Crystal record: ZrHfZn4 (F-43m)

This crystal was built from ZrTiZn4 (F-43m) by replacing Ti by Hf.

How was it computed?
The geometry is from r2SCAN (our DFT code, 500 eV cutoff) under symmetry constraints. Values from the hybrid HSE06 (our DFT code), PBEsol (our DFT code) and the machine-learned potential MACE-MPA-0 follow a separate relaxation.

Computing times, on virtual CPUs of a shared Intel Xeon server
Method | k-points | One run
r2SCAN (our DFT code) | 10×10×10 | 3.8 min on 1 CPU
PBEsol (our DFT code) | 10×10×10 | 2.1 min on 1 CPU
SCAN+rVV10 (VASP) | 10×10×10 | not given
r2SCAN+rVV10 (our DFT code) | 10×10×10 | 96 s on 1 CPU
HSE12s (our DFT code) | 8×8×8 | 2.9 min on 6 CPUs
HSE06 (our DFT code) | 8×8×8 | 3.2 min on 6 CPUs
MACE-MPA-0 | n/a | under 1 s on 1 CPU
One run is the wall time to compute the 6-atom cell from scratch, at fixed geometry with those k-points, plus any analysis of its bands, orbitals and charges, which differs between methods.

HSE06 tends to make a metal's bands too wide and its moments too large, so a GGA is often nearer to measurement. The density of states is a broadened average over interpolated bands, and can be 20% or more from the value at the Fermi level itself.

Where are the atoms?
The crystal is cubic (F-43m). Its primitive cell in POSCAR format:
ZrHfZn4
1.0
-2.5851 -2.5851 3.6559
0 -5.1702 0
2.5851 -2.5851 3.6559
Hf Zn Zr
1 4 1
Direct
0.75 0.75 0.75
0.3751 0.8748 0.3751
0.3751 0.3751 0.8748
0.3751 0.3751 0.3751
0.8748 0.3751 0.3751
0 0 0

What does the calculation predict?
Property | r2SCAN | HSE06 | PBEsol | MACE-MPA-0
Formation energy (eV/atom) | −0.286 | −0.222 | −0.274 | −0.260
Volume per atom (Å³) | 16.29 | 16.77 | 15.92 | 16.61
Bulk modulus (GPa) | n/a | n/a | 121 | 101
Density of states at E_F (states/eV per atom) | 1.16 | 1.04 | 1.19 | n/a
Shear modulus (GPa) | n/a | n/a | 62 | 54
Debye temperature from elasticity (K) | n/a | n/a | 343 | 321
Highest phonon at Γ (cm⁻¹) | 275 | 270 | 282 | 215

It has no band gap in r2SCAN, and the states at the Fermi level are mainly Zr d and Hf d. It has none in HSE12s or HSE06 either.

What is known of its stability?
At 0 K, r2SCAN finds no imaginary vibration at the zone centre.